Relaxed structures: GaAl4Sb5

In GaAl4Sb5, every Ga atom was replaced by B or In. Each began in the structure of GaAl4Sb5, and the atoms and the lattice relaxed within its symmetry.

GaAl4Sb5 (I-4), relaxed in LDA (VASP):
{"group": "I-4", "cell": {"a": 9.671, "c": 6.117}, "sites": [["Al", "8g", 0.1001, 0.2007, 0.2497], ["Ga", "2d", 0, 0.5, 0.75], ["Sb", "2a", 0, 0, 0], ["Sb", "8g", 0.0992, 0.6989, 0.5025]]}

BAl4Sb5 (I-4), relaxed in PBEsol (our DFT code):
{"group": "I-4", "cell": {"a": 9.412, "c": 5.99}, "sites": [["Al", "8g", 0.1023, 0.2087, 0.2485], ["B", "2d", 0, 0.5, 0.75], ["Sb", "2a", 0, 0, 0], ["Sb", "8g", 0.0871, 0.6817, 0.5334]]}

BAl4Sb5 (I-4), relaxed in LDA (VASP):
{"group": "I-4", "cell": {"a": 9.373, "c": 5.965}, "sites": [["Al", "8g", 0.1023, 0.2087, 0.2486], ["B", "2d", 0, 0.5, 0.75], ["Sb", "2a", 0, 0, 0], ["Sb", "8g", 0.0872, 0.6818, 0.5333]]}

InAl4Sb5 (I-4), held on the lattice of GaAl4Sb5, relaxed in r2SCAN (our DFT code):
{"group": "I-4", "cell": {"a": 9.754, "c": 6.169}, "sites": [["Al", "8g", 0.0999, 0.197, 0.2502], ["In", "2d", 0, 0.5, 0.75], ["Sb", "2a", 0, 0, 0], ["Sb", "8g", 0.1047, 0.7077, 0.4863]]}

InAl4Sb5 (I-4), held on the lattice of GaAl4Sb5, relaxed in PBEsol (our DFT code):
{"group": "I-4", "cell": {"a": 9.722, "c": 6.148}, "sites": [["Al", "8g", 0.1, 0.1969, 0.2502], ["In", "2d", 0, 0.5, 0.75], ["Sb", "2a", 0, 0, 0], ["Sb", "8g", 0.1045, 0.7074, 0.4865]]}

InAl4Sb5 (I-4), held on the lattice of GaAl4Sb5, relaxed in LDA (VASP):
{"group": "I-4", "cell": {"a": 9.672, "c": 6.117}, "sites": [["Al", "8g", 0.1, 0.1971, 0.2501], ["In", "2d", 0, 0.5, 0.75], ["Sb", "2a", 0, 0, 0], ["Sb", "8g", 0.1042, 0.707, 0.4874]]}
